Relaxed structures: Bi2Se3

In Bi2Se3, one Bi atom in 14 was replaced by Ni or Zn. All runs used one cell of 35 atoms, in which the atoms and the lattice relaxed.

Ni substituting for Bi in Bi2Se3 (R-3m), 1 in 14, spin-polarized, relaxed in r2SCAN+rVV10:
{"group": "R3", "cell": {"a": 10.847, "c": 29.003}, "sites": [["Bi", "3a", 0, 0, 0.7431], ["Bi", "9b", 0.0485, 0.8095, 0.4104], ["Bi", "9b", 0.0534, 0.8084, 0.2102], ["Bi", "9b", 0.1397, 0.4291, 0.7446], ["Bi", "9b", 0.1424, 0.4228, 0.5441], ["Ni", "3a", 0, 0, 0.5358], ["Se", "3a", 0, 0, 0.1423], ["Se", "3a", 0, 0, 0.3556], ["Se", "3a", 0, 0, 0.9313], ["Se", "9b", 0.0406, 0.8339, 0.5883], ["Se", "9b", 0.0407, 0.8064, 0.0233], ["Se", "9b", 0.0495, 0.8098, 0.8094], ["Se", "9b", 0.1424, 0.4278, 0.3558], ["Se", "9b", 0.1425, 0.426, 0.9309], ["Se", "9b", 0.1568, 0.4467, 0.147]]}

Ni substituting for Bi in Bi2Se3 (R-3m), 1 in 14, spin-polarized, relaxed in rVV10:
{"group": "R3", "cell": {"a": 11.093, "c": 28.769}, "sites": [["Bi", "3a", 0, 0, 0.7421], ["Bi", "9b", 0.0491, 0.8099, 0.4094], ["Bi", "9b", 0.0536, 0.8099, 0.2117], ["Bi", "9b", 0.1406, 0.4285, 0.7426], ["Bi", "9b", 0.1421, 0.4241, 0.5454], ["Ni", "3a", 0, 0, 0.5347], ["Se", "3a", 0, 0, 0.1432], ["Se", "3a", 0, 0, 0.3535], ["Se", "3a", 0, 0, 0.9343], ["Se", "9b", 0.0389, 0.8409, 0.589], ["Se", "9b", 0.0394, 0.8046, 0.0203], ["Se", "9b", 0.0519, 0.8115, 0.8098], ["Se", "9b", 0.1417, 0.4278, 0.3533], ["Se", "9b", 0.1435, 0.4256, 0.9339], ["Se", "9b", 0.1622, 0.4534, 0.1487]]}

Zn substituting for Bi in Bi2Se3 (R-3m), 1 in 14, relaxed in r2SCAN+rVV10:
{"group": "R3", "cell": {"a": 10.897, "c": 29.235}, "sites": [["Bi", "3a", 0, 0, 0.2574], ["Bi", "9b", 0.0411, 0.2382, 0.9227], ["Bi", "9b", 0.0486, 0.2416, 0.1257], ["Bi", "9b", 0.141, 0.7115, 0.2577], ["Bi", "9b", 0.1444, 0.7214, 0.4594], ["Se", "3a", 0, 0, 0.0728], ["Se", "3a", 0, 0, 0.6449], ["Se", "3a", 0, 0, 0.858], ["Se", "9b", 0.0472, 0.2369, 0.525], ["Se", "9b", 0.0487, 0.2384, 0.311], ["Se", "9b", 0.0496, 0.2384, 0.7388], ["Se", "9b", 0.1424, 0.7138, 0.8579], ["Se", "9b", 0.1437, 0.7155, 0.6441], ["Se", "9b", 0.1444, 0.7136, 0.0722], ["Zn", "3a", 0, 0, 0.4232]]}

Zn substituting for Bi in Bi2Se3 (R-3m), 1 in 14, relaxed in rVV10:
{"group": "R3", "cell": {"a": 11.13, "c": 29.057}, "sites": [["Bi", "3a", 0, 0, 0.2586], ["Bi", "9b", 0.0407, 0.238, 0.924], ["Bi", "9b", 0.0484, 0.2414, 0.1243], ["Bi", "9b", 0.1408, 0.7114, 0.2592], ["Bi", "9b", 0.1446, 0.7213, 0.4579], ["Se", "3a", 0, 0, 0.07], ["Se", "3a", 0, 0, 0.6475], ["Se", "3a", 0, 0, 0.8579], ["Se", "9b", 0.0471, 0.237, 0.525], ["Se", "9b", 0.0488, 0.2387, 0.3134], ["Se", "9b", 0.0499, 0.2386, 0.7361], ["Se", "9b", 0.1423, 0.7138, 0.8579], ["Se", "9b", 0.1435, 0.715, 0.6468], ["Se", "9b", 0.1451, 0.7136, 0.0698], ["Zn", "3a", 0, 0, 0.4227]]}
